Sr2ZrRuO6 (I4/m)

Sr2ZrRuO6 was modelled from Sr2ZrTiO6 (P4/mmm; itself made from SrTiO3 by substitution) by replacing Ti by Ru, then relaxing it anew from a structure of space group I4/m.

We optimised the atoms and lattice with plane-wave PBE, keeping the symmetry. For comparison we relaxed it with the machine-learned potential MACE-MPA-0.

Computing times, on virtual CPUs of a shared Intel Xeon (Granite Rapids) server
Method | k-points | One run
PBE | 7×7×7 | 58 s on 1 CPU
r2SCAN | 7×7×7 | 3.7 min on 1 CPU
HSE06 | 4×4×4 | 6 min on 2 CPUs
MACE-MPA-0 | n/a | under 1 s on 1 CPU
One run is the wall time to compute the 10-atom cell from scratch, at fixed geometry with those k-points, plus any analysis of its bands, orbitals and charges, which differs between methods.

The density of states is a broadened average over interpolated bands, and can be 20% or more from the value at the Fermi level itself. Bulk Sr2ZrRuO6 (I4/m) was computed with parallel spins. At its relaxed geometry under PBE, the lower of two antiparallel starts ends about 45 meV per magnetic atom higher, and no other order was tried.

data_Sr2ZrRuO6
_symmetry_space_group_name_H-M 'I4/m'
_symmetry_Int_Tables_number 87
_cell_length_a 5.697
_cell_length_b 5.697
_cell_length_c 8.164
_cell_angle_alpha 90
_cell_angle_beta 90
_cell_angle_gamma 90
loop_
_atom_site_label
_atom_site_fract_x
_atom_site_fract_y
_atom_site_fract_z
O1 0 0 0.245
O2 0.2854 0.2034 0
Ru1 0 0 0
Sr1 0 0.5 0.25
Zr1 0 0 0.5

At 0 K, MACE-MPA-0 finds it unstable, with imaginary vibration at the zone centre (down to 45i cm⁻¹).

Formation energy (eV/atom): PBE gives −2.540, MACE-MPA-0 gives −2.665
Spin moment per atom (μB): PBE gives 0.20
Volume per atom (Å³): PBE gives 13.25, MACE-MPA-0 gives 13.48
Density of states at E_F (states/eV per atom): PBE gives 0.29

It has no band gap in PBE, and the states at the Fermi level are mainly Ru d and O p.